Relaxed structures: Rb2S3

Films of Rb2S3 with (100) faces were cut to different thicknesses. Each has the bulk's composition, and bare surfaces. The in-plane lattice was held at the bulk's, and all atoms relaxed.

Rb2S3 (Cmc21), relaxed in PBE (Quantum ESPRESSO):
{"group": "Cmc2_1", "cell": {"a": 7.565, "b": 10.692, "c": 7.942}, "sites": [["Rb", "4a", 0, 0.1063, 0.961], ["Rb", "4a", 0, 0.4193, 0.1914], ["S", "4a", 0, 0.1991, 0.494], ["S", "8b", 0.2248, 0.1575, 0.3481]]}

The (100) surface of Rb2S3 (Cmc21), 3.8 Å film, relaxed in PBE (Quantum ESPRESSO):
10
Lattice="7.9424 0 0 0 10.6912 0 0 0 16.4007" pbc="T T F"
S 2.715 3.101 6.513
S 6.686 7.59 6.513
Rb 0.671 1.115 8.2
S 3.6 2.243 8.2
Rb 4.934 5.151 8.2
Rb 0.963 5.54 8.2
S 7.571 8.448 8.2
Rb 4.642 9.576 8.2
S 2.715 3.101 9.887
S 6.686 7.59 9.887

The (100) surface of Rb2S3 (Cmc21), 7.6 Å film, relaxed in PBE (Quantum ESPRESSO):
20
Lattice="7.9424 0 0 0 10.6912 0 0 0 20.1774" pbc="T T F"
S 2.673 3.326 6.695
S 6.645 7.365 6.695
Rb 7.588 4.399 7.863
Rb 3.617 6.292 7.863
S 3.931 3.053 8.329
S 7.903 7.639 8.329
Rb 1.586 0.8 8.492
Rb 5.557 9.891 8.492
S 6.798 1.809 10.099
S 2.827 3.537 10.079
S 6.798 7.155 10.079
S 2.827 8.882 10.099
Rb 5.557 4.545 11.686
Rb 1.586 6.146 11.686
S 7.903 2.293 11.848
S 3.931 8.398 11.848
Rb 3.617 0.947 12.315
Rb 7.588 9.744 12.315
S 6.645 2.019 13.483
S 2.673 8.672 13.483

The (100) surface of Rb2S3 (Cmc21), 11.3 Å film, relaxed in PBE (Quantum ESPRESSO):
30
Lattice="7.9424 0 0 0 10.6912 0 0 0 23.9541" pbc="T T F"
S 2.609 3.266 6.621
S 6.58 7.425 6.621
Rb 7.564 4.432 7.903
Rb 3.593 6.259 7.903
S 3.884 3.026 8.248
S 7.856 7.665 8.248
Rb 1.529 0.825 8.482
Rb 5.5 9.866 8.482
S 2.844 3.651 9.98
S 6.815 7.04 9.98
S 6.786 1.758 10.278
S 2.815 8.934 10.278
Rb 3.773 1.15 11.977
S 0.032 2.169 11.977
Rb 5.551 4.567 11.977
Rb 1.58 6.124 11.977
S 4.003 8.522 11.977
Rb 7.744 9.542 11.977
S 6.786 1.758 13.676
S 2.815 8.934 13.676
S 2.844 3.651 13.974
S 6.815 7.04 13.974
Rb 1.529 0.825 15.472
Rb 5.5 9.866 15.472
S 3.884 3.026 15.706
S 7.856 7.665 15.706
Rb 7.564 4.432 16.051
Rb 3.593 6.259 16.051
S 2.609 3.266 17.333
S 6.58 7.425 17.333

The (100) surface of Rb2S3 (Cmc21), 15.1 Å film, relaxed in PBE (Quantum ESPRESSO):
40
Lattice="7.9424 0 0 0 10.6912 0 0 0 27.7308" pbc="T T F"
S 2.598 3.283 6.641
S 6.569 7.408 6.641
Rb 7.525 4.419 7.885
Rb 3.554 6.272 7.885
S 3.868 3.048 8.271
S 7.839 7.644 8.271
Rb 1.511 0.84 8.498
Rb 5.483 9.852 8.498
S 2.819 3.669 10.002
S 6.79 7.022 10.002
S 6.734 1.783 10.212
S 2.763 8.908 10.212
S 0.013 2.149 11.898
Rb 5.55 4.529 11.93
Rb 1.579 6.162 11.93
S 3.985 8.543 11.898
Rb 3.737 1.153 12.03
Rb 7.709 9.538 12.03
S 6.826 1.681 13.61
S 2.855 9.01 13.61
S 2.855 3.665 14.121
S 6.826 7.026 14.121
Rb 7.709 4.192 15.701
Rb 3.737 6.499 15.701
Rb 1.579 0.816 15.801
S 3.985 3.197 15.833
S 0.013 7.494 15.833
Rb 5.55 9.875 15.801
S 2.763 3.562 17.519
S 6.734 7.129 17.519
S 6.79 1.676 17.729
S 2.819 9.015 17.729
Rb 5.483 4.506 19.233
Rb 1.511 6.185 19.233
S 7.839 2.298 19.459
S 3.868 8.393 19.459
Rb 3.554 0.926 19.845
Rb 7.525 9.765 19.845
S 6.569 2.063 21.09
S 2.598 8.629 21.09
